Relaxed structures: Li4Ba2SrCaBi4

In Li4Ba2SrCaBi4, every Li atom was replaced by Na, Cu or Ag. Each began in the structure of Li4Ba2SrCaBi4, and the atoms and the lattice relaxed within its symmetry.

Li4Ba2SrCaBi4 (C2/m), relaxed in r2SCAN:
{"group": "C2/m", "cell": {"a": 19.176, "b": 4.958, "c": 8.591, "beta": 116.59}, "sites": [["Ba", "4i", 0.2494, 0.5, 0.7476], ["Bi", "4i", 0.1136, 0, 0.7768], ["Bi", "4i", 0.1144, 0.5, 0.2844], ["Ca", "2d", 0, 0.5, 0.5], ["Li", "4i", 0.0936, 0, 0.4294], ["Li", "4i", 0.0955, 0.5, 0.9258], ["Sr", "2a", 0, 0, 0]]}

Na4Ba2SrCaBi4 (C2/m), relaxed in PBEsol:
{"group": "C2/m", "cell": {"a": 18.848, "b": 5.258, "c": 9.106, "beta": 118.83}, "sites": [["Ba", "4i", 0.2486, 0.5, 0.7442], ["Bi", "4i", 0.1178, 0.5, 0.287], ["Bi", "4i", 0.1183, 0, 0.7824], ["Ca", "2d", 0, 0.5, 0.5], ["Na", "4i", 0.0953, 0, 0.4303], ["Na", "4i", 0.1016, 0.5, 0.9333], ["Sr", "2a", 0, 0, 0]]}

Na4Ba2SrCaBi4 (C2/m), relaxed in HSE06:
{"group": "C2/m", "cell": {"a": 19.2, "b": 5.286, "c": 9.158, "beta": 118.43}, "sites": [["Ba", "4i", 0.2485, 0.5, 0.7439], ["Bi", "4i", 0.1169, 0.5, 0.286], ["Bi", "4i", 0.117, 0, 0.781], ["Ca", "2d", 0, 0.5, 0.5], ["Na", "4i", 0.0935, 0, 0.4283], ["Na", "4i", 0.0994, 0.5, 0.931], ["Sr", "2a", 0, 0, 0]]}

Cu4Ba2SrCaBi4 (C2/m), relaxed in PBEsol:
{"group": "C2/m", "cell": {"a": 19.495, "b": 4.618, "c": 7.991, "beta": 114.19}, "sites": [["Ba", "4i", 0.2499, 0, 0.2491], ["Bi", "4i", 0.1165, 0, 0.7806], ["Bi", "4i", 0.1185, 0.5, 0.2873], ["Ca", "2d", 0, 0.5, 0.5], ["Cu", "4i", 0.1106, 0, 0.4445], ["Cu", "4i", 0.1114, 0.5, 0.9434], ["Sr", "2a", 0, 0, 0]]}

Cu4Ba2SrCaBi4 (C2/m), relaxed in HSE06:
{"group": "C2/m", "cell": {"a": 19.797, "b": 4.695, "c": 8.126, "beta": 114.22}, "sites": [["Ba", "4i", 0.2499, 0, 0.2499], ["Bi", "4i", 0.117, 0, 0.7813], ["Bi", "4i", 0.1185, 0.5, 0.2873], ["Ca", "2d", 0, 0.5, 0.5], ["Cu", "4i", 0.1108, 0, 0.445], ["Cu", "4i", 0.1111, 0.5, 0.943], ["Sr", "2a", 0, 0, 0]]}

Ag4Ba2SrCaBi4 (C2/m), relaxed in PBEsol:
{"group": "C2/m", "cell": {"a": 19.063, "b": 4.885, "c": 8.464, "beta": 116.29}, "sites": [["Ag", "4i", 0.0982, 0, 0.4329], ["Ag", "4i", 0.1046, 0.5, 0.9372], ["Ba", "4i", 0.2493, 0.5, 0.7483], ["Bi", "4i", 0.1186, 0, 0.7834], ["Bi", "4i", 0.1213, 0.5, 0.29], ["Ca", "2d", 0, 0.5, 0.5], ["Sr", "2a", 0, 0, 0]]}

Ag4Ba2SrCaBi4 (C2/m), relaxed in HSE06:
{"group": "C2/m", "cell": {"a": 19.573, "b": 4.942, "c": 8.559, "beta": 115.88}, "sites": [["Ag", "4i", 0.1029, 0, 0.4376], ["Ag", "4i", 0.1066, 0.5, 0.9387], ["Ba", "4i", 0.2494, 0.5, 0.748], ["Bi", "4i", 0.119, 0, 0.784], ["Bi", "4i", 0.1204, 0.5, 0.2888], ["Ca", "2d", 0, 0.5, 0.5], ["Sr", "2a", 0, 0, 0]]}
